ScAgCuZn (F-43m)

ScAgCuZn was derived from ScAgCuAl (F-43m) by replacing Al by Zn.

Method
We optimised the atoms and lattice with plane-wave r2SCAN in our DFT code, keeping the symmetry. For comparison we relaxed it with the hybrid HSE06 (our DFT code).

Computing times, on virtual CPUs of a shared AMD EPYC server
Method | k-points | One run
r2SCAN (our DFT code) | 11×11×11 | 42 s on 1 CPU
r2SCAN (VASP) | 11×11×11 | not given
rMS-RPBEl (VASP) | 11×11×11 | not given
LAK (VASP) | 11×11×11 | not given
HSEsol (our DFT code) | 9×9×9 | 53 s on 4 CPUs
HSE06 (our DFT code) | 9×9×9 | 48 s on 6 CPUs
RPA@r2SCAN (VASP) | n/a | not given
One run is the wall time to compute the 4-atom cell from scratch, at fixed geometry with those k-points, plus any analysis of its bands, orbitals and charges, which differs between methods. The RPA's time for a cell covers about twenty starts of its program, on the primitive cell and several k-meshes, which count as one run.

A machine-learned potential finds that this structure, once disturbed, distorts and gains at least 16 meV per atom. The plasma energy is the unscreened one, from the bands' slopes on the Fermi surface, which was sampled on a fine grid of its own, and not on the k-mesh. It is not the plasmon's energy, which is shifted by transitions between bands. Among metals that have been measured, Drude fits to optical data mostly come within 10% of such values for simple and noble metals. They are up to about 40% lower for transition metals and their compounds, and lower still for strongly correlated ones. The product ρλ of resistivity and mean free path follows from the Fermi surface alone, which was sampled on a fine grid of its own, and not on the k-mesh. It assumes one mean free path λ for all electrons, and gives neither ρ nor λ by itself. The smaller it is, the less resistivity a thin film's or wire's surfaces add. As a guide to real films it is rough: among metals that have been measured, fits to resistivity against thickness match it for some, and are larger for most, at times tenfold. HSE06 tends to make a metal's bands too wide and its moments too large, so a GGA is often nearer to measurement.

Structure
data_ScAgCuZn
_symmetry_space_group_name_H-M 'F-43m'
_symmetry_Int_Tables_number 216
_cell_length_a 6.346
_cell_length_b 6.346
_cell_length_c 6.346
_cell_angle_alpha 90
_cell_angle_beta 90
_cell_angle_gamma 90
loop_
_atom_site_label
_atom_site_fract_x
_atom_site_fract_y
_atom_site_fract_z
Zn1 0 0 0.5
Sc1 0 0 0
Cu1 0.25 0.25 0.25
Ag1 0.25 0.25 0.75

Stability
At 0 K, PBEsol in our DFT code finds no imaginary vibration at the zone centre, though the machine-learned potential PET-MAD-S 1.6 finds a vibration that is very soft or unstable. The RPA's numerical error is about 5 meV per atom in a crystal with a clear gap and 15 in one without, or at times three times that, so it doesn't resolve smaller differences. In RPA@r2SCAN (VASP), at the r2SCAN geometry, this crystal's formation energy from the elements is −0.213 eV/atom.

Properties
Property | r2SCAN | HSE06
Formation energy (eV/atom) | −0.212 | −0.219
Volume per atom (Å³) | 15.97 | 16.48
Drude plasma energy (mean over directions), in eV | 5.57 | n/a
Resistivity times mean free path, ρλ (mean over directions), in 10⁻¹⁶ Ω m² | 9.7 | n/a

It has no band gap in r2SCAN. It has none in HSEsol or HSE06 either.